Computed properties of MnFeCo6 (Pmm2)

This crystal was modelled from FeCo3 (Pmm2; itself made from Co by substitution) by making a 1 + 1 superlattice of Fe and Mn (001) planes ({10-10} on the underlying hexagonal axes).

How was it computed?
We optimised the atoms and lattice with plane-wave PBE, keeping the symmetry. For comparison we relaxed it with the machine-learned potential PET-OMat-S.

Computing times, on virtual CPUs of a shared Intel Xeon (Granite Rapids) server
Method | k-points | One run
PBE | 14×9×4 | 1.7 min on 16 CPUs
PET-OMat-S | n/a | under 1 s on 1 CPU
One run is the wall time to compute the 8-atom cell from scratch, at fixed geometry with those k-points, plus any analysis of its bands, orbitals and charges, which differs between methods.

The formation energy's elemental references include antiferromagnetic fcc Mn. The spins were started parallel, and another order may lie lower.

What does the calculation predict?
Property | Method and value
Formation energy (eV/atom) | PET-OMat-S gives 0.036
Volume per atom (Å³) | PET-OMat-S gives 10.73
Bulk modulus (GPa) | PET-OMat-S gives 77

The force field MEAM disagrees on the bulk modulus, giving 197 GPa.

What is known of its stability?
At 0 K, PET-OMat-S finds no imaginary vibration in a supercell of 64 atoms. In PBE it is unstable against its elements.

Where are the atoms?
The crystal is orthorhombic (Pmm2). Its primitive cell in fractional coordinates:
a, b, c = 2.49, 4.024, 8.689 Å; α, β, γ = 90°, 90°, 90°
Mn 0.5 0.5 0.4173
Fe 0.5 0.5 0.9186
Co 0.5 0 0.0837
Co 0.5 0 0.5827
Co 0 0.5 0.1696
Co 0 0.5 0.6667
Co 0 0 0.332
Co 0 0 0.8296